Ti2ZrMoGe4 (C2/m)

Ti2ZrMoGe4 was modelled from Ti2ZrMoC4 (C2/m; itself made from TiVC2 by substitution) by replacing C by Ge.

r2SCAN: meta-GGA DFT (VASP), gave the structure
PBE: plane-wave DFT (VASP), relaxed for itself
MACE-MPA-0: machine-learned potential, relaxed for itself

Computing times, on virtual CPUs of a shared server
Method | k-points | One run
r2SCAN (VASP) | 11×11×6 | not given
r2SCAN (GPAW) | 11×11×6 | 10 min on 8 CPUs
PBE (VASP) | 11×11×6 | not given
MACE-MPA-0 | n/a | under 1 s on 1 CPU
One run is the wall time to compute the 8-atom cell from scratch, at fixed geometry with those k-points, plus any analysis of its bands, orbitals and charges, which differs between methods.

A machine-learned potential finds that this structure, once disturbed, distorts and gains at least 115 meV per atom. The density of states is a broadened average over interpolated bands, and can be 20% or more from the value at the Fermi level itself.

The crystal is monoclinic (C2/m). Its primitive cell in extended XYZ format, in Å:
8
Lattice="6.2733 -1.8381 0.0988 6.2733 1.8381 0.0988 -1.031 0 6.1681" pbc="T T T"
Ge 4.474 0 0.938
Ge 1.178 0 2.443
Ge 10.338 0 3.923
Ge 7.041 0 5.428
Ti 9.014 0 1.65
Ti 2.502 0 4.716
Zr 0 0 0
Mo 5.758 0 3.183

At 0 K, MACE-MPA-0 finds it unstable, with imaginary vibration in a supercell of 64 atoms (down to 62i cm⁻¹).

Property | Method and value
Formation energy (eV/atom) | r2SCAN gives −0.372, PBE gives −0.321, MACE-MPA-0 gives −0.336
Volume per atom (Å³) | r2SCAN gives 17.83, PBE gives 18.01, MACE-MPA-0 gives 17.66
Bulk modulus (GPa) | MACE-MPA-0 gives 116
Density of states at E_F (states/eV per atom) | r2SCAN gives 0.52, PBE gives 0.54

It has no band gap in r2SCAN, and the states at the Fermi level are mainly Mo d and Ti d.